Mn4Ir2Rh4Pt2AlGa3 (Fmm2)

Mn4Ir2Rh4Pt2AlGa3 was built from Mn2IrCo2PtAl2 (P-4m2) by replacing Co by Rh, then rearranging the Rh and Ir atoms into a pattern of space group P-4m2, then replacing 75% of the Al by Ga in an ordered pattern.

Structure relaxed by PBEsol in our DFT code. Also run on that structure: the hybrid HSE06 (our DFT code). Relaxed separately: the machine-learned potential SevenNet-0.

Computing times, on virtual CPUs of a shared AMD EPYC server
Method | k-points | One run
PBEsol (our DFT code) | 6×6×6 | 4.1 min on 2 CPUs
r2SCAN (VASP) | 6×6×6 | not given
HSE06 (our DFT code) | 6×6×6 | 3.6 min on 16 CPUs
SevenNet-0 | n/a | under 1 s on 1 CPU
One run is the wall time to compute the 16-atom cell from scratch, at fixed geometry with those k-points, plus any analysis of its bands, orbitals and charges, which differs between methods.

The formation energy's elemental references include antiferromagnetic fcc Mn. HSE06 tends to make a metal's bands too wide and its moments too large, so a GGA is often nearer to measurement. The density of states is a broadened average over interpolated bands, and can be 20% or more from the value at the Fermi level itself. The spins were started parallel, and another order may lie lower. The k-mesh alone can make changes of about 3% in the density of states, so its trend here is hardly resolved.

The crystal is orthorhombic (Fmm2). Its primitive cell in extended XYZ format, in Å:
16
Lattice="4.2507 4.2523 0 4.2507 -4.2523 0 -4.2507 0 -6.0335" pbc="T T T"
Ga 4.251 -2.126 -1.457
Ga 4.251 2.126 -1.457
Ga -2.125 0 -4.578
Al 2.125 0 -4.564
Mn 0 2.126 -4.549
Mn 0 -2.126 -4.549
Mn 6.376 0 -1.481
Mn 2.125 0 -1.49
Rh 4.245 0 -6.029
Rh 0.006 0 -6.029
Rh 2.125 2.121 -6.029
Rh 2.125 -2.121 -6.029
Ir 2.125 2.123 -3.022
Ir 2.125 -2.123 -3.022
Pt 4.243 0 -3.025
Pt 0.007 0 -3.025

Method | Formation energy (eV/atom) | Spin moment per atom (μB) | Volume per atom (Å³) | Density of states within 0.4 eV of E_F (states/eV per atom)
PBEsol | −0.484 | 1.11 | 13.63 | 0.39
HSE06 | n/a | 1.17 | n/a | 0.13
SevenNet-0 | −0.539 | n/a | 14.20 | n/a

It has no band gap in PBEsol. It has none in HSE06 either.

At 0 K, SevenNet-0 finds almost no stiffness against one strain.